Orthorhombic Nb2Ru2CN2 from first principles

Nb2Ru2CN2 was built from Nb2Mo2CN2 (Imm2; itself made from Nb4N3 by substitution) by replacing Mo by Ru.

The geometry is from r2SCAN (500 eV cutoff) under symmetry constraints. Values from the hybrid HSE06, PBEsol and the hybrid HSE03 follow a separate relaxation.

Computing times, on virtual CPUs of a shared AMD EPYC server
Method | k-points | One run
r2SCAN | 12×12×12 | 2.2 min on 1 CPU
PBEsol | 12×12×12 | 71 s on 1 CPU
r2SCAN+SOC | 12×12×12 | 2 min on 4 CPUs
HSE03 | 10×10×10 | 61 s on 8 CPUs
HSE06 | 10×10×10 | 64 s on 8 CPUs
One run is the wall time to compute the 7-atom cell from scratch, at fixed geometry with those k-points, plus any analysis of its bands, orbitals and charges, which differs between methods.

A machine-learned potential finds that this structure, once disturbed, distorts and gains at least 7 meV per atom. The formation energy's elemental references include diamond-cubic C. HSE06 tends to make a metal's bands too wide and its moments too large, so a GGA is often nearer to measurement. HSE03 tends to make a metal's bands too wide and its moments too large, so a GGA is often nearer to measurement. HSE03 is the screened hybrid HSE with about the range that was first printed for it, which is shorter than HSE06's. The density of states is a broadened average over interpolated bands, and can be 20% or more from the value at the Fermi level itself.

The crystal is orthorhombic (Imm2). Its primitive cell in extended XYZ format, in Å:
7
Lattice="-2.182 2.1485 4.2171 2.182 -2.1485 4.2171 2.182 2.1485 -4.2171" pbc="T T T"
C 0 0 0.037
N 0 2.148 2.035
N 2.182 0 2.051
Nb 0 0 6.383
Nb 0 2.148 4.187
Ru 2.182 0 4.144
Ru 0 0 2.249

Property | r2SCAN | HSE06 | PBEsol | HSE03
Formation energy (eV/atom) | −0.281 | −0.278 | −0.286 | n/a
Volume per atom (Å³) | 11.30 | 11.08 | 11.07 | 11.10
Density of states at E_F (states/eV per atom) | 0.44 | 0.18 | 0.50 | 0.24
Highest phonon at Γ (cm⁻¹) | n/a | n/a | 660 | n/a

It has no band gap in r2SCAN, and the states at the Fermi level are mainly Ru d and Nb d. It has none in HSE03 or HSE06 either. The machine-learned potential SevenNet-0 has no result, as it relaxes the crystal to another structure.

At 0 K, PBEsol finds it unstable, with imaginary vibration at the zone centre (down to 145i cm⁻¹).